Relaxed structures: Cu3Ge

The amount of Fe in Cu3Ge was varied, by putting it in place of one Cu atom (next to 12 Cu) in cells of 36, 16 and 8 atoms. In each cell the atoms and the lattice relaxed.

Cu3Ge (P-6m2), relaxed in PW91 (VASP):
{"group": "P-6m2", "cell": {"a": 2.737, "c": 8.339}, "sites": [["Cu", "1b", 0, 0, 0.5], ["Cu", "2i", "2/3", "1/3", 0.2587], ["Ge", "1a", 0, 0, 0]]}

Fe substituting for Cu (next to 12 Cu) in Cu3Ge (P-6m2), 3.7% Fe, spin-polarized, relaxed in PBEsol (GPAW):
{"group": "P-6m2", "cell": {"a": 8.074, "c": 8.21}, "sites": [["Cu", "1b", 0, 0, 0.5], ["Cu", "1d", "1/3", "2/3", 0.5], ["Cu", "6m", 0.3353, 0.0006, 0.5], ["Cu", "6n", 0.2222, 0.4444, 0.2575], ["Cu", "6n", 0.2226, 0.1113, 0.2587], ["Cu", "6n", 0.5558, 0.1116, 0.2571], ["Fe", "1f", "2/3", "1/3", 0.5], ["Ge", "1a", 0, 0, 0], ["Ge", "1c", "1/3", "2/3", 0], ["Ge", "1e", "2/3", "1/3", 0], ["Ge", "6l", 0.3333, 0.0001, 0]]}

Fe substituting for Cu (next to 12 Cu) in Cu3Ge (P-6m2), 8.33% Fe, spin-polarized, relaxed in PBEsol (GPAW):
{"group": "P-6m2", "cell": {"a": 5.37, "c": 8.264}, "sites": [["Cu", "2g", 0, 0, 0.262], ["Cu", "3k", 0.1695, 0.339, 0.5], ["Cu", "6n", 0.5005, 0.0009, 0.2577], ["Fe", "1f", "2/3", "1/3", 0.5], ["Ge", "1e", "2/3", "1/3", 0], ["Ge", "3j", 0.166, 0.332, 0]]}

Fe substituting for Cu (next to 12 Cu) in Cu3Ge (P-6m2), 16.7% Fe, spin-polarized, relaxed in PBEsol (GPAW):
8
Lattice="2.6805 0 0 -1.3402 2.3214 0 0 0 16.5532" pbc="T T T"
Cu 1.34 0.774 2.111
Fe 0 0 4.138
Cu 1.34 0.774 6.165
Ge 0 0 8.307
Cu 1.34 0.774 10.424
Cu 0 0 12.415
Cu 1.34 0.774 14.405
Ge 0 0 16.523

Fe substituting for Cu (next to 12 Cu) in Cu3Ge (P-6m2), 16.7% Fe, spin-polarized, relaxed in PW91 (VASP):
8
Lattice="2.7204 0 0 -1.3602 2.356 0 0 0 16.8644" pbc="T T T"
Cu 1.36 0.785 2.168
Fe 0 0 4.216
Cu 1.36 0.785 6.264
Ge 0 0 8.461
Cu 1.36 0.785 10.63
Cu 0 0 12.648
Cu 1.36 0.785 14.667
Ge 0 0 16.836
